Relaxed structures: Ga2AlAsSb2

In Ga2AlAsSb2, one Al atom in 6 was replaced by Mg or Ge. All runs used one cell of 36 atoms, in which the atoms and the lattice relaxed.

Ga2AlAsSb2 (Cm), relaxed in r2SCAN:
{"group": "Cm", "cell": {"a": 14.038, "b": 4.242, "c": 5.983, "beta": 115.19}, "sites": [["Al", "2a", 0.157, 0.5, 0.6456], ["As", "2a", 0.4996, 0, 0.2479], ["Ga", "2a", 0.3426, 0, 0.3321], ["Ga", "2a", 0.5, 0.5, 0.0208], ["Sb", "2a", 0.1659, 0, 0.9183], ["Sb", "2a", 0.335, 0.5, 0.5853]]}

Ga2AlAsSb2 (Cm), relaxed in PBEsol:
{"group": "Cm", "cell": {"a": 13.991, "b": 4.23, "c": 5.965, "beta": 115.15}, "sites": [["Al", "2a", 0.1569, 0.5, 0.6456], ["As", "2a", 0.4994, 0, 0.2468], ["Ga", "2a", 0.3426, 0, 0.3323], ["Ga", "2a", 0.4999, 0.5, 0.0208], ["Sb", "2a", 0.166, 0, 0.919], ["Sb", "2a", 0.3351, 0.5, 0.5854]]}

Ga2AlAsSb2 (Cm), relaxed in r2SCAN+D3(BJ)-ATM:
{"group": "Cm", "cell": {"a": 13.981, "b": 4.224, "c": 5.959, "beta": 115.18}, "sites": [["Al", "2a", 0.157, 0.5, 0.6455], ["As", "2a", 0.4996, 0, 0.2476], ["Ga", "2a", 0.3426, 0, 0.332], ["Ga", "2a", 0.4999, 0.5, 0.021], ["Sb", "2a", 0.1659, 0, 0.9185], ["Sb", "2a", 0.335, 0.5, 0.5854]]}

Mg substituting for Al in Ga2AlAsSb2 (Cm), 1 in 6, relaxed in r2SCAN:
36
Lattice="-7.0421 6.344 -0.0002 -7.0421 -6.344 -0.0002 -5.1212 0 10.892" pbc="T T T"
Sb -9.561 -2.144 0.39
Sb -2.573 0 0.437
Sb -9.561 2.144 0.39
Al -10.169 -4.21 1.919
Al -10.169 4.21 1.919
Mg -10.164 0 1.984
Sb -5.788 -2.118 2.253
Sb -12.902 0 2.256
Sb -5.788 2.118 2.253
Ga -6.577 -4.237 3.633
Ga -6.577 4.237 3.633
Ga -6.516 0 3.674
As -8.991 -4.205 4.102
As -8.991 4.205 4.102
As -8.898 0 4.188
Ga -16.573 0 5.327
Ga -9.54 -2.089 5.356
Ga -9.54 2.089 5.356
Sb -12.153 -2.11 5.871
Sb -5.073 0 5.9
Sb -12.153 2.11 5.871
Al -12.714 -4.223 7.379
Al -12.717 0 7.375
Al -12.714 4.223 7.379
Sb -8.336 -2.115 7.707
Sb -15.368 0 7.692
Sb -8.336 2.115 7.707
Ga -9.075 -4.227 9.085
Ga -9.11 0 9.09
Ga -9.075 4.227 9.085
As -11.499 -4.243 9.531
As -11.529 0 9.538
As -11.499 4.243 9.531
Ga -12.106 -2.138 10.762
Ga -5.097 0 10.783
Ga -12.106 2.138 10.762

Mg substituting for Al in Ga2AlAsSb2 (Cm), 1 in 6, relaxed in PBEsol:
36
Lattice="-7.0186 6.3233 -0.0024 -7.0186 -6.3233 -0.0024 -5.1008 0 10.8621" pbc="T T T"
Sb -9.529 -2.13 0.382
Sb -2.566 0 0.433
Sb -9.529 2.13 0.382
Al -10.132 -4.193 1.909
Al -10.132 4.193 1.909
Mg -10.128 0 1.985
Sb -5.768 -2.111 2.244
Sb -12.86 0 2.241
Sb -5.768 2.111 2.244
Ga -6.556 -4.223 3.619
Ga -6.556 4.223 3.619
Ga -6.488 0 3.662
As -8.962 -4.19 4.093
As -8.962 4.19 4.093
As -8.864 0 4.182
Ga -9.507 -2.084 5.343
Ga -16.513 0 5.306
Ga -9.507 2.084 5.343
Sb -12.112 -2.102 5.846
Sb -12.112 2.102 5.846
Sb -5.051 0 5.881
Al -12.669 -4.207 7.356
Al -12.67 0 7.352
Al -12.669 4.207 7.356
Sb -8.307 -2.109 7.686
Sb -15.314 0 7.664
Sb -8.307 2.109 7.686
Ga -9.042 -4.215 9.056
Ga -9.077 0 9.063
Ga -9.042 4.215 9.056
As -11.458 -4.23 9.507
As -11.488 0 9.515
As -11.458 4.23 9.507
Ga -12.061 -2.13 10.73
Ga -12.061 2.13 10.73
Ga -5.08 0 10.751

Mg substituting for Al in Ga2AlAsSb2 (Cm), 1 in 6, relaxed in r2SCAN+D3(BJ)-ATM:
36
Lattice="-7.0135 6.3161 -0.0001 -7.0135 -6.3161 -0.0001 -5.1005 0 10.8493" pbc="T T T"
Sb -9.522 -2.132 0.388
Sb -2.562 0 0.435
Sb -9.522 2.132 0.388
Al -10.127 -4.19 1.912
Al -10.127 4.19 1.912
Mg -10.123 0 1.98
Sb -5.764 -2.109 2.243
Sb -12.849 0 2.245
Sb -5.764 2.109 2.243
Ga -6.551 -4.219 3.619
Ga -6.551 4.219 3.619
Ga -6.489 0 3.658
As -8.956 -4.187 4.087
As -8.956 4.187 4.087
As -8.862 0 4.173
Ga -9.501 -2.081 5.335
Ga -16.504 0 5.305
Ga -9.501 2.081 5.335
Sb -12.104 -2.101 5.847
Sb -12.104 2.101 5.847
Sb -5.051 0 5.876
Al -12.665 0 7.347
Al -12.663 -4.204 7.351
Al -12.663 4.204 7.351
Sb -8.302 -2.106 7.677
Sb -15.306 0 7.66
Sb -8.302 2.106 7.677
Ga -9.039 -4.209 9.05
Ga -9.039 4.209 9.05
Ga -9.073 0 9.055
As -11.453 -4.225 9.495
As -11.482 0 9.502
As -11.453 4.225 9.495
Ga -12.056 -2.127 10.719
Ga -5.077 0 10.739
Ga -12.056 2.127 10.719

Ge substituting for Al in Ga2AlAsSb2 (Cm), 1 in 6, relaxed in r2SCAN (doubtful: the k-mesh, or the interpolation on it, may be too coarse):
36
Lattice="-7.0087 6.4145 0.0027 -7.0087 -6.4145 0.0027 -5.1014 0 10.8543" pbc="T T T"
Sb -9.543 -2.157 0.442
Sb -2.514 0 0.449
Sb -9.543 2.157 0.442
Al -10.114 -4.29 1.945
Ge -10.129 0 1.909
Al -10.114 4.29 1.945
Sb -5.759 -2.133 2.251
Sb -12.799 0 2.261
Sb -5.759 2.133 2.251
Ga -6.484 -4.257 3.638
Ga -6.509 0 3.616
Ga -6.484 4.257 3.638
As -8.911 -4.29 4.091
As -8.938 0 4.106
As -8.911 4.29 4.091
Ga -9.503 -2.165 5.314
Ga -2.503 0 5.308
Ga -9.503 2.165 5.314
Sb -12.092 -2.141 5.891
Sb -5.102 0 5.878
Sb -12.092 2.141 5.891
Al -12.658 0 7.348
Al -12.667 -4.277 7.352
Al -12.667 4.277 7.352
Sb -8.306 -2.138 7.694
Sb -15.312 0 7.683
Sb -8.306 2.138 7.694
Ga -9.074 -4.286 9.036
Ga -9.074 4.286 9.036
Ga -9.047 0 9.058
As -11.488 -4.27 9.514
As -11.47 0 9.508
As -11.488 4.27 9.514
Ga -12.031 -2.122 10.724
Ga -19.037 0 10.704
Ga -12.031 2.122 10.724

Ge substituting for Al in Ga2AlAsSb2 (Cm), 1 in 6, relaxed in PBEsol (doubtful: the k-mesh, or the interpolation on it, may be too coarse):
36
Lattice="-6.9853 6.3983 0.0025 -6.9853 -6.3983 0.0025 -5.0842 0 10.8255" pbc="T T T"
Sb -9.513 -2.153 0.439
Sb -2.503 0 0.445
Sb -9.513 2.153 0.439
Al -10.078 -4.281 1.941
Ge -10.094 0 1.902
Al -10.078 4.281 1.941
Sb -5.74 -2.127 2.245
Sb -5.74 2.127 2.245
Sb -12.754 0 2.255
Ga -6.459 -4.246 3.626
Ga -6.49 0 3.604
Ga -6.459 4.246 3.626
As -8.878 -4.281 4.087
As -8.911 0 4.098
As -8.878 4.281 4.087
Ga -9.47 -2.161 5.297
Ga -2.496 0 5.294
Ga -9.47 2.161 5.297
Sb -12.05 -2.136 5.873
Sb -5.088 0 5.858
Sb -12.05 2.136 5.873
Al -12.624 -4.267 7.331
Al -12.616 0 7.328
Al -12.624 4.267 7.331
Sb -8.28 -2.132 7.673
Sb -15.264 0 7.662
Sb -8.28 2.132 7.673
Ga -9.045 -4.274 9.01
Ga -9.015 0 9.032
Ga -9.045 4.274 9.01
As -11.453 -4.257 9.496
As -11.431 0 9.487
As -11.453 4.257 9.496
Ga -11.992 -2.115 10.697
Ga -18.971 0 10.676
Ga -11.992 2.115 10.697

Ge substituting for Al in Ga2AlAsSb2 (Cm), 1 in 6, relaxed in r2SCAN+D3(BJ)-ATM (doubtful: the k-mesh, or the interpolation on it, may be too coarse):
36
Lattice="-6.9769 6.3915 0.0025 -6.9769 -6.3915 0.0025 -5.078 0 10.8066" pbc="T T T"
Sb -9.5 -2.15 0.44
Sb -2.5 0 0.445
Sb -9.5 2.15 0.44
Al -10.067 -4.276 1.935
Ge -10.083 0 1.902
Al -10.067 4.276 1.935
Sb -5.734 -2.124 2.24
Sb -5.734 2.124 2.24
Sb -12.743 0 2.252
Ga -6.454 -4.241 3.621
Ga -6.482 0 3.601
Ga -6.454 4.241 3.621
As -8.87 -4.275 4.075
As -8.9 0 4.094
As -8.87 4.275 4.075
Ga -9.459 -2.157 5.289
Ga -2.491 0 5.283
Ga -9.459 2.157 5.289
Sb -12.036 -2.134 5.864
Sb -5.079 0 5.852
Sb -12.036 2.134 5.864
Al -12.609 -4.262 7.32
Al -12.6 0 7.315
Al -12.609 4.262 7.32
Sb -15.243 0 7.649
Sb -8.269 -2.13 7.661
Sb -8.269 2.13 7.661
Ga -9.033 -4.27 8.996
Ga -9.006 0 9.018
Ga -9.033 4.27 8.996
As -11.437 -4.255 9.475
As -11.419 0 9.467
As -11.437 4.255 9.475
Ga -11.977 -2.114 10.674
Ga -18.947 0 10.655
Ga -11.977 2.114 10.674
